BaBe2P2 (I4/mmm)

The starting structure is a calculated one, made by putting other elements into a structure from the Materials Project or the Crystallography Open Database and relaxing it with the learned potential PET-OMat.

r2SCAN: meta-GGA DFT (VASP), gave the structure
HSE06: hybrid DFT (VASP), at the r2SCAN geometry
PBEsol: plane-wave DFT (VASP), relaxed for itself
MACE-MPA-0: machine-learned potential, relaxed for itself

Computing times, on virtual CPUs of a shared Intel Xeon server
Method | k-points | One run
r2SCAN (VASP) | 11×11×11 | not given
r2SCAN (GPAW) | 11×11×11 | 3.3 min on 8 CPUs
PBEsol (VASP) | 11×11×11 | not given
SCAN (GPAW) | 11×11×11 | 8.9 min on 2 CPUs
HSE06 (VASP) | 10×10×10 | not given
HSE12 (VASP) | 6×6×6 | not given
MACE-MPA-0 | n/a | under 1 s on 1 CPU
One run is the wall time to compute the 5-atom cell from scratch, at fixed geometry with those k-points, plus any analysis of its bands, orbitals and charges, which differs between methods. HSE06 (VASP) takes its exact exchange from every second k-point along each axis.

The formation energy's elemental references include orthorhombic P.

Property | Method and value
Band gap (eV) | r2SCAN gives 0.48, HSE06 gives 0.87, PBEsol gives 0.06
Formation energy (eV/atom) | r2SCAN gives −0.858, PBEsol gives −0.764, MACE-MPA-0 gives −0.702
Volume per atom (Å³) | r2SCAN gives 18.10, PBEsol gives 17.42, MACE-MPA-0 gives 18.54
Bulk modulus (GPa) | PBEsol gives 72, MACE-MPA-0 gives 68
Harmonic-mean electron mass (m_e) | r2SCAN gives 0.524
Harmonic-mean hole mass (m_e) | r2SCAN gives 0.22
Shear modulus (GPa) | PBEsol gives 51, MACE-MPA-0 gives 37

In r2SCAN the gap is indirect; the valence edge is mainly P p; the conduction edge is mainly Ba d.

At 0 K, r2SCAN finds no imaginary vibration at the zone centre.

data_BaBe2P2
_symmetry_space_group_name_H-M 'I4/mmm'
_symmetry_Int_Tables_number 139
_cell_length_a 3.75
_cell_length_b 3.75
_cell_length_c 12.868
_cell_angle_alpha 90
_cell_angle_beta 90
_cell_angle_gamma 90
loop_
_atom_site_label
_atom_site_fract_x
_atom_site_fract_y
_atom_site_fract_z
Be1 0 0.5 0.25
P1 0 0 0.3461
Ba1 0 0 0

Be has 4 P at 2.25 Å.